Relaxed structures: HfSn3O8

The amount of N in HfSn3O8 was varied, by putting it in place of one O atom (site 3 of 3) in cells of 36, 24 and 12 atoms. In each cell the atoms and the lattice relaxed.

N substituting for O (site 3 of 3) in HfSn3O8 (C2/m), 4.17% N, spin-polarized, relaxed in PBE:
36
Lattice="-4.8236 3.2483 4.8595 -4.881 3.2483 -4.845 -4.8527 -6.4972 0.0072" pbc="T T T"
O -8.237 -1.61 -3.877
O -5.79 0.001 -3.364
O -5.823 3.251 -3.365
Sn -9.719 -1.625 -2.409
Sn -4.85 -1.61 -2.411
Sn -9.719 1.617 -2.41
Sn -4.871 1.625 -2.418
O -8.782 -3.252 -1.477
O -8.764 -0.005 -1.468
O -3.908 0.009 -1.469
O -8.798 3.235 -1.48
O -6.34 -4.88 -0.932
O -11.181 -1.635 -0.923
O -6.339 -1.623 -0.941
O -11.182 1.633 -0.919
O -6.348 1.623 -0.941
Hf -7.27 -3.249 -0.008
Sn -7.281 0 0.002
Sn -2.436 0.001 0.013
Hf -7.292 3.251 0
Sn -12.099 -0.001 0.055
O -8.214 -1.633 0.944
O -3.365 1.635 0.942
O -3.364 -1.627 0.953
O -8.217 1.621 0.952
O -8.212 4.863 0.971
O -5.778 -3.25 1.496
O -10.644 0.007 1.516
O -5.81 -0.01 1.488
O -5.791 3.249 1.467
Sn -9.695 -1.617 2.428
Sn -4.864 1.608 2.412
N -8.715 -3.256 3.395
O -8.758 0.016 3.385
O -6.322 1.631 3.924
Hf -7.251 -0.002 4.861

N substituting for O (site 3 of 3) in HfSn3O8 (C2/m), 6.25% N, spin-polarized, relaxed in PBE:
24
Lattice="0 -6.5022 0 -4.8266 3.2511 4.8641 -4.8875 3.2511 -4.8531" pbc="T T T"
O -5.811 0 -3.365
O -5.832 3.251 -3.371
Sn -4.871 -1.625 -2.421
Sn -4.871 1.625 -2.421
O -3.927 -3.251 -1.491
O -3.92 0 -1.471
O -1.496 -4.885 -0.942
O -6.335 -1.634 -0.933
O -1.496 -1.617 -0.942
O -6.335 1.634 -0.933
Hf -2.419 -3.251 -0.014
Sn -7.256 0 0.04
Sn -2.438 0 0.008
Hf -7.3 3.251 -0.006
O -3.368 -1.636 0.94
O -3.368 1.636 0.94
O -8.219 1.635 0.969
O -8.219 4.867 0.969
O -5.804 0 1.502
O -5.795 3.251 1.469
Sn -4.851 -1.623 2.422
Sn -4.851 1.623 2.422
N -3.863 -3.251 3.392
O -3.922 0 3.37

N substituting for O (site 3 of 3) in HfSn3O8 (C2/m), 12.5% N, spin-polarized, relaxed in PBE:
12
Lattice="4.872 0 -0.0002 -0.0359 -3.2583 -4.8775 -0.0359 3.2583 -4.8775" pbc="T T T"
Sn 2.383 0 -9.718
O 3.855 0 -8.26
O 0.886 0 -6.39
O 3.349 -1.629 -5.817
O 3.349 1.629 -5.817
Hf 2.393 0 -4.906
O 1.462 -1.612 -3.926
O 1.462 1.612 -3.926
O 3.886 0 -3.403
Sn 4.845 -1.633 -2.449
Sn 4.845 1.633 -2.449
N 0.957 0 -1.471
